Relaxed structures: Zr3TiSb2As2

In Zr3TiSb2As2, one Zr atom in 12 (site 2 of 3) was replaced by Y, Hf or Ta. All runs used one cell of 32 atoms, in which the atoms and the lattice relaxed.

Zr3TiSb2As2 (P3m1), relaxed in r2SCAN (our DFT code):
{"group": "P3m1", "cell": {"a": 3.891, "c": 13.163}, "sites": [["As", "1a", 0, 0, 0.4029], ["As", "1a", 0, 0, 0.8878], ["Sb", "1b", "1/3", "2/3", 0.6604], ["Sb", "1c", "2/3", "1/3", 0.1462], ["Ti", "1c", "2/3", "1/3", 0.7932], ["Zr", "1b", "1/3", "2/3", 0.0004], ["Zr", "1b", "1/3", "2/3", 0.292], ["Zr", "1c", "2/3", "1/3", 0.5138]]}

Zr3TiSb2As2 (P3m1), relaxed in PBEsol (our DFT code):
{"group": "P3m1", "cell": {"a": 3.84, "c": 13.084}, "sites": [["As", "1c", "2/3", "1/3", 0.4031], ["As", "1c", "2/3", "1/3", 0.8873], ["Sb", "1a", 0, 0, 0.6608], ["Sb", "1b", "1/3", "2/3", 0.1461], ["Ti", "1b", "1/3", "2/3", 0.7934], ["Zr", "1a", 0, 0, 0.0001], ["Zr", "1a", 0, 0, 0.2923], ["Zr", "1b", "1/3", "2/3", 0.5138]]}

Zr3TiSb2As2 (P3m1), relaxed in MS-PBEl (VASP):
{"group": "P3m1", "cell": {"a": 3.869, "c": 13.182}, "sites": [["As", "1a", 0, 0, 0.403], ["As", "1a", 0, 0, 0.8875], ["Sb", "1b", "1/3", "2/3", 0.6607], ["Sb", "1c", "2/3", "1/3", 0.1463], ["Ti", "1c", "2/3", "1/3", 0.793], ["Zr", "1b", "1/3", "2/3", 0.0003], ["Zr", "1b", "1/3", "2/3", 0.2924], ["Zr", "1c", "2/3", "1/3", 0.5135]]}

Zr3TiSb2As2 (P3m1), relaxed in HSE06 (our DFT code):
{"group": "P3m1", "cell": {"a": 3.863, "c": 13.113}, "sites": [["As", "1a", 0, 0, 0.403], ["As", "1a", 0, 0, 0.8871], ["Sb", "1b", "1/3", "2/3", 0.6611], ["Sb", "1c", "2/3", "1/3", 0.1461], ["Ti", "1c", "2/3", "1/3", 0.7934], ["Zr", "1b", "1/3", "2/3", 0.2922], ["Zr", "1b", "1/3", "2/3", 0], ["Zr", "1c", "2/3", "1/3", 0.5138]]}

Y substituting for Zr (site 2 of 3) in Zr3TiSb2As2 (P3m1), 1 in 12, relaxed in r2SCAN (our DFT code):
{"group": "P3m1", "cell": {"a": 7.802, "c": 13.248}, "sites": [["As", "1b", "1/3", "2/3", 0.4028], ["As", "1b", "1/3", "2/3", 0.8862], ["As", "3d", 0.3326, 0.1663, 0.8874], ["As", "3d", 0.3379, 0.1689, 0.4061], ["Sb", "1a", 0, 0, 0.6605], ["Sb", "1c", "2/3", "1/3", 0.1452], ["Sb", "3d", 0.001, 0.5005, 0.6618], ["Sb", "3d", 0.1705, 0.3411, 0.1425], ["Ti", "1c", "2/3", "1/3", 0.7932], ["Ti", "3d", 0.1662, 0.3323, 0.793], ["Y", "1a", 0, 0, 0.2879], ["Zr", "1a", 0, 0, 0.0008], ["Zr", "1c", "2/3", "1/3", 0.5185], ["Zr", "3d", 0.0002, 0.5001, 0.9987], ["Zr", "3d", 0.168, 0.3359, 0.5158], ["Zr", "3d", 0.5005, 0.0011, 0.2922]]}

Y substituting for Zr (site 2 of 3) in Zr3TiSb2As2 (P3m1), 1 in 12, relaxed in PBEsol (our DFT code):
{"group": "P3m1", "cell": {"a": 7.697, "c": 13.165}, "sites": [["As", "1b", "1/3", "2/3", 0.4028], ["As", "1b", "1/3", "2/3", 0.8859], ["As", "3d", 0.3325, 0.1662, 0.8869], ["As", "3d", 0.3373, 0.1687, 0.4061], ["Sb", "1a", 0, 0, 0.661], ["Sb", "1c", "2/3", "1/3", 0.145], ["Sb", "3d", 0.0009, 0.5004, 0.6623], ["Sb", "3d", 0.1706, 0.3411, 0.1425], ["Ti", "1c", "2/3", "1/3", 0.7934], ["Ti", "3d", 0.1662, 0.3324, 0.7932], ["Y", "1a", 0, 0, 0.2882], ["Zr", "1a", 0, 0, 0.0004], ["Zr", "1c", "2/3", "1/3", 0.5183], ["Zr", "3d", 0.168, 0.3359, 0.5156], ["Zr", "3d", 0.5001, 0.0002, 0.9983], ["Zr", "3d", 0.5007, 0.0013, 0.2924]]}

Y substituting for Zr (site 2 of 3) in Zr3TiSb2As2 (P3m1), 1 in 12, relaxed in MS-PBEl (VASP):
{"group": "P3m1", "cell": {"a": 7.758, "c": 13.267}, "sites": [["As", "1b", "1/3", "2/3", 0.4024], ["As", "1b", "1/3", "2/3", 0.885], ["As", "3d", 0.3327, 0.1663, 0.8874], ["As", "3d", 0.3375, 0.1688, 0.4063], ["Sb", "1a", 0, 0, 0.6605], ["Sb", "1c", "2/3", "1/3", 0.1448], ["Sb", "3d", 0.001, 0.5005, 0.6625], ["Sb", "3d", 0.171, 0.3419, 0.1424], ["Ti", "1c", "2/3", "1/3", 0.7932], ["Ti", "3d", 0.1652, 0.3304, 0.793], ["Y", "1a", 0, 0, 0.2881], ["Zr", "1a", 0, 0, 0.0009], ["Zr", "1c", "2/3", "1/3", 0.5182], ["Zr", "3d", 0.0005, 0.5002, 0.9984], ["Zr", "3d", 0.1683, 0.3367, 0.5155], ["Zr", "3d", 0.5008, 0.0016, 0.2925]]}

Y substituting for Zr (site 2 of 3) in Zr3TiSb2As2 (P3m1), 1 in 12, relaxed in HSE06 (our DFT code):
{"group": "P3m1", "cell": {"a": 7.743, "c": 13.206}, "sites": [["As", "1b", "1/3", "2/3", 0.4028], ["As", "1b", "1/3", "2/3", 0.8855], ["As", "3d", 0.3325, 0.1662, 0.8868], ["As", "3d", 0.3376, 0.1688, 0.4062], ["Sb", "1a", 0, 0, 0.6614], ["Sb", "1c", "2/3", "1/3", 0.1449], ["Sb", "3d", 0.001, 0.5005, 0.6627], ["Sb", "3d", 0.1707, 0.3414, 0.1422], ["Ti", "1c", "2/3", "1/3", 0.7935], ["Ti", "3d", 0.1661, 0.3322, 0.7932], ["Y", "1a", 0, 0, 0.2878], ["Zr", "1a", 0, 0, 0.0006], ["Zr", "1c", "2/3", "1/3", 0.5186], ["Zr", "3d", 0.0002, 0.5001, 0.9983], ["Zr", "3d", 0.1681, 0.3361, 0.5158], ["Zr", "3d", 0.5006, 0.0013, 0.2923]]}

Hf substituting for Zr (site 2 of 3) in Zr3TiSb2As2 (P3m1), 1 in 12, relaxed in r2SCAN (our DFT code):
{"group": "P3m1", "cell": {"a": 7.78, "c": 13.148}, "sites": [["As", "1b", "1/3", "2/3", 0.403], ["As", "1b", "1/3", "2/3", 0.8881], ["As", "3d", 0.3309, 0.1654, 0.402], ["As", "3d", 0.3334, 0.1667, 0.888], ["Hf", "1a", 0, 0, 0.2916], ["Sb", "1a", 0, 0, 0.6604], ["Sb", "1c", "2/3", "1/3", 0.1464], ["Sb", "3d", 0.166, 0.3321, 0.1469], ["Sb", "3d", 0.5003, 0.0007, 0.6602], ["Ti", "1c", "2/3", "1/3", 0.7934], ["Ti", "3d", 0.1667, 0.3333, 0.7933], ["Zr", "1a", 0, 0, 0.0004], ["Zr", "1c", "2/3", "1/3", 0.5126], ["Zr", "3d", 0.0002, 0.5001, 0.2921], ["Zr", "3d", 0.1668, 0.3337, 0.5139], ["Zr", "3d", 0.5, 0.0001, 0.0008]]}

Hf substituting for Zr (site 2 of 3) in Zr3TiSb2As2 (P3m1), 1 in 12, relaxed in PBEsol (our DFT code):
{"group": "P3m1", "cell": {"a": 7.678, "c": 13.067}, "sites": [["As", "1b", "1/3", "2/3", 0.4031], ["As", "1b", "1/3", "2/3", 0.8875], ["As", "3d", 0.3313, 0.1657, 0.4022], ["As", "3d", 0.3334, 0.1667, 0.8874], ["Hf", "1a", 0, 0, 0.2919], ["Sb", "1a", 0, 0, 0.6609], ["Sb", "1c", "2/3", "1/3", 0.1463], ["Sb", "3d", 0.1662, 0.3323, 0.1467], ["Sb", "3d", 0.5003, 0.0006, 0.6607], ["Ti", "1c", "2/3", "1/3", 0.7936], ["Ti", "3d", "1/6", "1/3", 0.7935], ["Zr", "1a", 0, 0, 0], ["Zr", "1c", "2/3", "1/3", 0.5128], ["Zr", "3d", 0.0002, 0.5001, 0.2923], ["Zr", "3d", 0.1668, 0.3336, 0.5139], ["Zr", "3d", 0.5, 0, 0.0004]]}

Hf substituting for Zr (site 2 of 3) in Zr3TiSb2As2 (P3m1), 1 in 12, relaxed in MS-PBEl (VASP):
{"group": "P3m1", "cell": {"a": 7.733, "c": 13.167}, "sites": [["As", "1b", "1/3", "2/3", 0.4031], ["As", "1b", "1/3", "2/3", 0.8878], ["As", "3d", 0.3308, 0.1654, 0.4019], ["As", "3d", 0.3335, 0.1667, 0.8877], ["Hf", "1a", 0, 0, 0.2922], ["Sb", "1a", 0, 0, 0.6608], ["Sb", "1c", "2/3", "1/3", 0.1465], ["Sb", "3d", 0.1659, 0.3317, 0.1471], ["Sb", "3d", 0.5003, 0.0007, 0.6605], ["Ti", "1c", "2/3", "1/3", 0.7932], ["Ti", "3d", 0.1667, 0.3335, 0.7931], ["Zr", "1a", 0, 0, 0.0003], ["Zr", "1c", "2/3", "1/3", 0.5121], ["Zr", "3d", 0, 0.5, 0.0009], ["Zr", "3d", 0.0003, 0.5001, 0.2924], ["Zr", "3d", 0.1668, 0.3335, 0.5135]]}

Hf substituting for Zr (site 2 of 3) in Zr3TiSb2As2 (P3m1), 1 in 12, relaxed in HSE06 (our DFT code):
{"group": "P3m1", "cell": {"a": 7.724, "c": 13.103}, "sites": [["As", "1b", "1/3", "2/3", 0.403], ["As", "1b", "1/3", "2/3", 0.8873], ["As", "3d", 0.3315, 0.1658, 0.4024], ["As", "3d", 0.3334, 0.1667, 0.8873], ["Hf", "1a", 0, 0, 0.2916], ["Sb", "1a", 0, 0, 0.6612], ["Sb", "1c", "2/3", "1/3", 0.1462], ["Sb", "3d", 0.1664, 0.3327, 0.1465], ["Sb", "3d", 0.5003, 0.0005, 0.6611], ["Ti", "1c", "2/3", "1/3", 0.7937], ["Ti", "3d", 0.1666, 0.3333, 0.7935], ["Zr", "1a", 0, 0, 0], ["Zr", "1c", "2/3", "1/3", 0.513], ["Zr", "3d", 0.0002, 0.5001, 0.2922], ["Zr", "3d", 0.1669, 0.3338, 0.5139], ["Zr", "3d", 0.5001, 0.0001, 0.0002]]}

Ta substituting for Zr (site 2 of 3) in Zr3TiSb2As2 (P3m1), 1 in 12, relaxed in r2SCAN (our DFT code):
{"group": "P3m1", "cell": {"a": 7.773, "c": 13.081}, "sites": [["As", "1b", "1/3", "2/3", 0.4036], ["As", "1b", "1/3", "2/3", 0.8899], ["As", "3d", 0.3301, 0.165, 0.4], ["As", "3d", 0.3344, 0.1672, 0.8878], ["Sb", "1a", 0, 0, 0.6605], ["Sb", "1c", "2/3", "1/3", 0.1479], ["Sb", "3d", 0.1629, 0.3257, 0.1492], ["Sb", "3d", 0.5002, 0.0003, 0.659], ["Ta", "1a", 0, 0, 0.2971], ["Ti", "1c", "2/3", "1/3", 0.7925], ["Ti", "3d", 0.1677, 0.3353, 0.7933], ["Zr", "1a", 0, 0, 0.9993], ["Zr", "1c", "2/3", "1/3", 0.5103], ["Zr", "3d", 0.0019, 0.501, 0.292], ["Zr", "3d", 0.165, 0.3301, 0.5119], ["Zr", "3d", 0.5002, 0.0005, 0.0022]]}

Ta substituting for Zr (site 2 of 3) in Zr3TiSb2As2 (P3m1), 1 in 12, relaxed in PBEsol (our DFT code):
{"group": "P3m1", "cell": {"a": 7.674, "c": 13.0}, "sites": [["As", "1b", "1/3", "2/3", 0.404], ["As", "1b", "1/3", "2/3", 0.8893], ["As", "3d", 0.3305, 0.1652, 0.4002], ["As", "3d", 0.3344, 0.1672, 0.8872], ["Sb", "1a", 0, 0, 0.6612], ["Sb", "1c", "2/3", "1/3", 0.1479], ["Sb", "3d", 0.1631, 0.3261, 0.1489], ["Sb", "3d", 0.5002, 0.0004, 0.6595], ["Ta", "1a", 0, 0, 0.2966], ["Ti", "1c", "2/3", "1/3", 0.7928], ["Ti", "3d", 0.1678, 0.3355, 0.7935], ["Zr", "1a", 0, 0, 0.9988], ["Zr", "1c", "2/3", "1/3", 0.5103], ["Zr", "3d", 0.0022, 0.5011, 0.2923], ["Zr", "3d", 0.1651, 0.3302, 0.5121], ["Zr", "3d", 0.5003, 0.0006, 0.0017]]}

Ta substituting for Zr (site 2 of 3) in Zr3TiSb2As2 (P3m1), 1 in 12, relaxed in MS-PBEl (VASP):
{"group": "P3m1", "cell": {"a": 7.727, "c": 13.097}, "sites": [["As", "1b", "1/3", "2/3", 0.4042], ["As", "1b", "1/3", "2/3", 0.8907], ["As", "3d", 0.3302, 0.1651, 0.3997], ["As", "3d", 0.3344, 0.1672, 0.8871], ["Sb", "1a", 0, 0, 0.6615], ["Sb", "1c", "2/3", "1/3", 0.1485], ["Sb", "3d", 0.1625, 0.325, 0.1493], ["Sb", "3d", 0.5002, 0.0004, 0.659], ["Ta", "1a", 0, 0, 0.2973], ["Ti", "1c", "2/3", "1/3", 0.792], ["Ti", "3d", 0.1687, 0.3373, 0.7933], ["Zr", "1a", 0, 0, 0.9989], ["Zr", "1c", "2/3", "1/3", 0.5097], ["Zr", "3d", 0.0028, 0.5014, 0.2924], ["Zr", "3d", 0.1646, 0.3293, 0.5116], ["Zr", "3d", 0.5006, 0.0012, 0.0023]]}

Ta substituting for Zr (site 2 of 3) in Zr3TiSb2As2 (P3m1), 1 in 12, relaxed in HSE06 (our DFT code):
{"group": "P3m1", "cell": {"a": 7.716, "c": 13.034}, "sites": [["As", "1b", "1/3", "2/3", 0.4039], ["As", "1b", "1/3", "2/3", 0.8893], ["As", "3d", 0.3308, 0.1654, 0.4002], ["As", "3d", 0.3345, 0.1673, 0.887], ["Sb", "1a", 0, 0, 0.6614], ["Sb", "1c", "2/3", "1/3", 0.148], ["Sb", "3d", 0.1628, 0.3257, 0.149], ["Sb", "3d", 0.5001, 0.0001, 0.6597], ["Ta", "1a", 0, 0, 0.2974], ["Ti", "1c", "2/3", "1/3", 0.7925], ["Ti", "3d", 0.1678, 0.3356, 0.7936], ["Zr", "1a", 0, 0, 0.9987], ["Zr", "1c", "2/3", "1/3", 0.5103], ["Zr", "3d", 0.0023, 0.5011, 0.2923], ["Zr", "3d", 0.1649, 0.3298, 0.5118], ["Zr", "3d", 0.5003, 0.0006, 0.0017]]}
